Relaxed structures: Ta3NbO10

The amount of F in Ta3NbO10 was varied, by putting it in place of one O atom (site 8 of 10) in cells of 28 and 14 atoms. In each cell the atoms and the lattice relaxed.

Ta3NbO10 (Pm), relaxed in LDA:
{"group": "Pm", "cell": {"a": 3.85, "b": 3.807, "c": 12.898, "beta": 90.1}, "sites": [["Nb", "1b", 0.0424, 0.5, 0.6458], ["O", "1a", 0.0004, 0, 0.3147], ["O", "1a", 0.0016, 0, 0.6854], ["O", "1a", 0.4878, 0, 0.8496], ["O", "1a", 0.4915, 0, 0.1505], ["O", "1a", 0.9927, 0, 0.9996], ["O", "1b", 0.0041, 0.5, 0.5003], ["O", "1b", 0.5054, 0.5, 0.3511], ["O", "1b", 0.5116, 0.5, 0.6512], ["O", "1b", 0.9963, 0.5, 0.1854], ["O", "1b", 0.9964, 0.5, 0.815], ["Ta", "1a", 0.9725, 0, 0.8527], ["Ta", "1a", 0.9811, 0, 0.1454], ["Ta", "1b", 0.0162, 0.5, 0.3533]]}

F substituting for O (site 8 of 10) in Ta3NbO10 (Pm), 5% F, spin-polarized, relaxed in LDA:
28
Lattice="-3.8297 3.826 0 3.8297 3.826 0 0.0001 3.826 -12.9971" pbc="T T T"
Ta 0.001 3.799 -11.095
O -1.914 7.651 -11.077
Ta 0.001 7.679 -11.095
O 1.916 7.653 -11.077
O 0.002 5.739 -10.579
O 0 9.565 -10.62
O 0 3.807 -8.948
O 0 7.671 -8.948
Nb 0.001 5.739 -8.541
O -1.894 5.739 -8.363
O 1.893 5.739 -8.363
Nb 0.002 9.565 -8.374
O 0 1.913 -6.484
F 0.001 5.739 -6.467
Ta -0.001 1.913 -4.611
O -1.897 5.739 -4.61
O 1.896 5.739 -4.61
Ta -0.001 5.739 -4.443
O 0 3.81 -4.077
O 0 7.668 -4.077
O 0.001 1.913 -2.399
O -0.001 5.739 -2.425
O -1.915 3.825 -1.959
O 1.915 3.827 -1.959
Ta -0.003 3.796 -1.877
Ta -0.003 7.682 -1.877
O 0 0.009 -0.004
O 0 3.817 -0.004

F substituting for O (site 8 of 10) in Ta3NbO10 (Pm), 10% F, spin-polarized, relaxed in LDA:
14
Lattice="0 -3.8362 0 -3.8112 0 -0.0002 -0.0003 0 -13.11" pbc="T T T"
O -1.907 0 -11.208
Ta -0.003 0 -11.203
O -0.001 -1.918 -10.67
O 0 0 -9.101
Nb -3.809 -1.918 -8.592
O -1.906 -1.918 -8.304
F 0 -1.918 -6.503
O -1.906 -1.918 -4.729
Ta -0.001 -1.918 -4.505
O 0 0 -4.084
O 0 -1.918 -2.458
O -1.905 0 -1.966
Ta -3.808 0 -1.879
O 0 0 -0.013
